Computed properties of Mg4Ru2AlIn (C2/m)

Mg4Ru2AlIn was modelled from Mg2RuGa (P63/mmc) by replacing Ga by In, then replacing 50% of the In by Al in an ordered pattern.

We optimised the atoms and lattice with plane-wave r2SCAN in VASP, keeping the symmetry. For comparison we relaxed it with PBEsol (VASP) and the machine-learned potential PET-OMat-S.

Computing times, on virtual CPUs of a shared Intel Xeon server
Method | k-points | One run
r2SCAN (VASP) | 7×7×7 | not given
r2SCAN (GPAW) | 7×7×7 | 41 min on 8 CPUs
PBEsol (VASP) | 7×7×7 | not given
TM (VASP) | 7×7×7 | not given
PET-OMat-S | n/a | under 1 s on 1 CPU
One run is the wall time to compute the 16-atom cell from scratch, at fixed geometry with those k-points, plus any analysis of its bands, orbitals and charges, which differs between methods.

The density of states is a broadened average over interpolated bands, and can be 20% or more from the value at the Fermi level itself. The k-mesh alone can make changes of about 3% in the density of states, so its trend here is hardly resolved.

{"space_group": "C2/m (No. 12)", "abc_angstrom": [18.678, 4.434, 7.813], "angles": [90, 114.69, 90], "sites": [["Mg", "4i", 0.0371, 0, 0.3617], ["Mg", "4i", 0.4596, 0, 0.1177], ["Mg", "4i", 0.7122, 0, 0.0528], ["Mg", "4i", 0.2101, 0, 0.5374], ["Al", "4i", 0.126, 0, 0.1304], ["In", "4i", 0.3765, 0, 0.3764], ["Ru", "4i", 0.125, 0, 0.8135], ["Ru", "4i", 0.6257, 0, 0.2816]]}

Method | Formation energy (eV/atom) | Volume per atom (Å³) | Bulk modulus (GPa) | Density of states within 0.4 eV of E_F (states/eV per atom)
r2SCAN | −0.157 | 18.37 | n/a | 0.51
PBEsol | −0.103 | 18.21 | n/a | 0.53
PET-OMat-S | −0.120 | 18.76 | 80 | n/a

It has no band gap in r2SCAN, and the states at the Fermi level are mainly Ru d.

At 0 K, PET-OMat-S finds a vibration that is very soft or unstable.